Crystal record: AgLiIn2Te4 (Aem2)

AgLiIn2Te4 was built from AgCuIn2Te4 (I-4) by replacing Cu by Li, then rearranging the Ag and In atoms into a pattern of space group Aem2.

The geometry is from PBEsol (GPAW, 550 eV cutoff) under symmetry constraints. Single-point runs followed with the hybrid HSE06 (VASP). Values from the machine-learned potential PET-OMat-S+D3(BJ) follow a separate relaxation.

Computing times, on virtual CPUs of a shared Intel Xeon server
Method | k-points | One run
PBEsol (GPAW) | 4×4×3 | 3.5 min on 4 CPUs
r2SCAN (VASP) | 4×4×3 | not given
revM06 (VASP) | 2×2×2 | not given
HSE06 (VASP) | 2×2×2 | not given
PET-OMat-S+D3(BJ) | n/a | under 1 s on 1 CPU
One run is the wall time to compute the 16-atom cell from scratch, at fixed geometry with those k-points, plus any analysis of its bands, orbitals and charges, which differs between methods.

Spin-orbit coupling is left out of the properties listed below, though the crystal holds Te.

Method | Band gap (eV) | Formation energy (eV/atom) | Volume per atom (Å³) | Bulk modulus (GPa)
PBEsol | 0.00 | −0.369 | 32.67 | n/a
HSE06 | 0.77 | n/a | n/a | n/a
PET-OMat-S+D3(BJ) | n/a | −0.367 | 32.75 | 32

It has no band gap in PBEsol. revM06 typically makes a semiconductor's gap 1.3 eV too wide. The hybrid revM06 in the program VASP disagrees on the band gap, giving 2.25 eV.

At 0 K, PET-OMat-S+D3(BJ) finds no imaginary vibration in a supercell of 64 atoms. In PBEsol another ordering, of space group C2, lies 30 meV/atom lower.

{"space_group": "Aem2 (No. 39)", "abc_angstrom": [9.067, 9.089, 12.687], "angles": [90, 90, 90], "sites": [["Li", "4c", 0.2449, 0.25, 0.7497], ["Ag", "4a", 0, 0, 0.4902], ["In", "4b", 0.5, 0, 0.0109], ["In", "4c", 0.2377, 0.25, 0.2504], ["Te", "4c", 0.0069, 0.25, 0.8742], ["Te", "4c", 0.5038, 0.25, 0.3741], ["Te", "8d", 0.2402, 0.0045, 0.6252]]}